Relaxed structures: In4GaAs5

One point defect at a time was put into In4GaAs5: As vacancy (site 1 of 3); Ga-on-In antisite (site 1 of 2). The perfect cell has 30 atoms. Its lattice was held, and the atoms relaxed.

In4GaAs5 (I-4m2), relaxed in r2SCAN:
{"group": "I-4m2", "cell": {"a": 4.256, "c": 30.15}, "sites": [["As", "2a", 0, 0, 0], ["As", "4e", 0, 0, 0.2059], ["As", "4e", 0, 0, 0.3972], ["Ga", "2d", 0, 0.5, 0.75], ["In", "4f", 0, 0.5, 0.1542], ["In", "4f", 0, 0.5, 0.5514]]}

In4GaAs5 (I-4m2), relaxed in r2SCAN+D3(BJ):
{"group": "I-4m2", "cell": {"a": 4.235, "c": 30.009}, "sites": [["As", "2a", 0, 0, 0], ["As", "4e", 0, 0, 0.206], ["As", "4e", 0, 0, 0.3971], ["Ga", "2d", 0, 0.5, 0.75], ["In", "4f", 0, 0.5, 0.1542], ["In", "4f", 0, 0.5, 0.5514]]}

A neutral As vacancy (site 1 of 3) in In4GaAs5 (I-4m2), 30-atom cell, relaxed in r2SCAN:
{"group": "F222", "cell": {"a": 6.018, "b": 18.055, "c": 30.15}, "sites": [["As", "8h", 0.25, 0.25, 0.1523], ["As", "8h", 0.25, 0.25, 0.5452], ["As", "8i", 0.25, 0.0849, 0.25], ["As", "16k", 0.2474, 0.0873, 0.6494], ["As", "16k", 0.2492, 0.0827, 0.455], ["Ga", "4a", 0, 0, 0], ["Ga", "8f", 0, 0.1664, 0.5], ["In", "8g", 0, 0, 0.1974], ["In", "8g", 0, 0, 0.4018], ["In", "16k", 0.0067, 0.167, 0.0976], ["In", "16k", 0.0248, 0.1746, 0.7061]]}

A neutral As vacancy (site 1 of 3) in In4GaAs5 (I-4m2), 30-atom cell, relaxed in PBEsol:
{"group": "F222", "cell": {"a": 6.004, "b": 18.012, "c": 30.013}, "sites": [["As", "8f", 0, 0.1648, 0.5], ["As", "8g", 0, 0, 0.2045], ["As", "8g", 0, 0, 0.403], ["As", "16k", 0.001, 0.1674, 0.7048], ["As", "16k", 0.0037, 0.162, 0.8998], ["Ga", "4c", 0.25, 0.25, 0.25], ["Ga", "8i", 0.25, 0.0837, 0.75], ["In", "8h", 0.25, 0.25, 0.0528], ["In", "8h", 0.25, 0.25, 0.6513], ["In", "16k", 0.2223, 0.074, 0.9572], ["In", "16k", 0.2424, 0.0829, 0.3479]]}

A neutral As vacancy (site 1 of 3) in In4GaAs5 (I-4m2), 30-atom cell, relaxed in r2SCAN+D3(BJ):
{"group": "F222", "cell": {"a": 5.989, "b": 17.966, "c": 30.009}, "sites": [["As", "8h", 0.25, 0.25, 0.1531], ["As", "8h", 0.25, 0.25, 0.5453], ["As", "8i", 0.25, 0.0849, 0.25], ["As", "16k", 0.2466, 0.0878, 0.6496], ["As", "16k", 0.2492, 0.0827, 0.4549], ["Ga", "4a", 0, 0, 0], ["Ga", "8f", 0, 0.1663, 0.5], ["In", "8g", 0, 0, 0.1972], ["In", "8g", 0, 0, 0.4016], ["In", "16k", 0.0078, 0.1673, 0.0979], ["In", "16k", 0.0282, 0.1753, 0.7071]]}

A neutral Ga-on-In antisite (site 1 of 2) in In4GaAs5 (I-4m2), 30-atom cell, relaxed in r2SCAN:
30
Lattice="4.2556 4.2556 0 4.2556 -8.5111 0 2.1278 2.1278 -15.0752" pbc="T T T"
In 8.529 -2.151 -13.562
In 4.237 -2.105 -13.562
In 4.256 2.128 -13.593
As 4.262 0.017 -11.999
As 8.511 0 -12.022
As 4.249 4.238 -11.999
In 6.375 -4.25 -10.445
In 6.392 -0.005 -10.445
In 6.383 4.256 -10.439
As 6.377 -6.377 -8.868
As 6.383 -2.128 -8.867
As 6.39 2.121 -8.868
Ga 4.259 -2.133 -7.52
Ga 8.507 -2.123 -7.52
Ga 4.256 2.128 -7.525
As 4.256 -4.256 -6.164
As 4.242 -0.006 -6.182
As 4.269 4.262 -6.182
In 6.403 -4.274 -4.611
In 2.128 0 -4.582
In 6.363 0.018 -4.611
As 6.383 -2.128 -3.086
As 2.016 -2.129 -3.009
As 2.24 2.129 -3.009
Ga 4.256 2.128 -1.551
In 4.282 -6.41 -1.549
In 4.229 -2.101 -1.549
As 4.257 0.113 -0.091
As 4.254 4.143 -0.091
As 4.256 -4.256 -0.013

A neutral Ga-on-In antisite (site 1 of 2) in In4GaAs5 (I-4m2), 30-atom cell, relaxed in PBEsol:
30
Lattice="4.2454 4.2454 0 4.2454 -8.4908 0 2.1227 2.1227 -15.0067" pbc="T T T"
In 4.227 -2.1 -13.499
In 8.51 -2.146 -13.499
In 4.245 2.123 -13.532
As 8.491 0 -11.968
As 4.252 0.018 -11.944
As 4.239 4.228 -11.944
In 6.359 -4.24 -10.398
In 6.377 -0.005 -10.398
In 6.368 4.245 -10.391
As 6.362 -6.361 -8.829
As 6.368 -2.123 -8.828
As 6.375 2.116 -8.829
Ga 4.25 -2.128 -7.486
Ga 8.487 -2.117 -7.486
Ga 4.245 2.123 -7.492
As 4.231 -0.006 -6.154
As 4.26 4.252 -6.154
As 4.245 -4.245 -6.135
In 6.388 -4.264 -4.591
In 2.123 0 -4.561
In 6.348 0.019 -4.591
As 6.368 -2.123 -3.072
As 2.013 -2.124 -2.996
As 2.232 2.124 -2.996
In 4.271 -6.394 -1.542
In 4.22 -2.097 -1.542
Ga 4.245 2.123 -1.544
As 4.247 0.11 -0.09
As 4.244 4.135 -0.09
As 4.245 -4.245 -0.012

A neutral Ga-on-In antisite (site 1 of 2) in In4GaAs5 (I-4m2), 30-atom cell, relaxed in r2SCAN+D3(BJ):
30
Lattice="4.2346 4.2346 0 4.2346 -8.4691 0 2.1173 2.1173 -15.0046" pbc="T T T"
In 4.215 -2.094 -13.497
In 8.489 -2.141 -13.497
In 4.235 2.117 -13.531
As 8.469 0 -11.966
As 4.241 0.018 -11.942
As 4.228 4.217 -11.942
In 6.343 -4.229 -10.394
In 6.361 -0.005 -10.394
In 6.352 4.235 -10.388
As 6.345 -6.345 -8.824
As 6.352 -2.117 -8.823
As 6.358 2.11 -8.824
Ga 4.239 -2.123 -7.485
Ga 8.465 -2.112 -7.485
Ga 4.235 2.117 -7.49
As 4.22 -0.006 -6.155
As 4.249 4.241 -6.155
As 4.235 -4.235 -6.136
In 6.372 -4.254 -4.591
In 2.117 0 -4.561
In 6.332 0.019 -4.591
As 6.352 -2.117 -3.074
As 2.006 -2.118 -2.994
As 2.229 2.118 -2.994
In 4.26 -6.378 -1.543
In 4.209 -2.091 -1.543
Ga 4.235 2.117 -1.544
As 4.236 0.113 -0.092
As 4.233 4.122 -0.092
As 4.235 -4.235 -0.012
